Relaxed structures: TiTaSi2

In TiTaSi2, every Ta atom was replaced by V or Nb. Each began in the structure of TiTaSi2, and the atoms and the lattice relaxed within its symmetry.

TiTaSi2 (R-3m), relaxed in PBEsol (VASP):
{"group": "R-3m", "cell": {"a": 3.57, "c": 17.684}, "sites": [["Si", "6c", 0, 0, 0.2521], ["Ta", "3b", 0, 0, 0.5], ["Ti", "3a", 0, 0, 0]]}

TiTaSi2 (R-3m), relaxed in LAK (VASP):
{"group": "R-3m", "cell": {"a": 3.63, "c": 17.839}, "sites": [["Si", "6c", 0, 0, 0.2516], ["Ta", "3b", 0, 0, 0.5], ["Ti", "3a", 0, 0, 0]]}

TiNbSi2 (R-3m), relaxed in LAK (VASP):
{"group": "R-3m", "cell": {"a": 3.634, "c": 17.842}, "sites": [["Nb", "3b", 0, 0, 0.5], ["Si", "6c", 0, 0, 0.2518], ["Ti", "3a", 0, 0, 0]]}

TiVSi2 (R-3m), held on the lattice of TiTaSi2, relaxed in PBEsol (VASP):
{"group": "R-3m", "cell": {"a": 3.57, "c": 17.683}, "sites": [["Si", "6c", 0, 0, 0.2456], ["Ti", "3a", 0, 0, 0], ["V", "3b", 0, 0, 0.5]]}
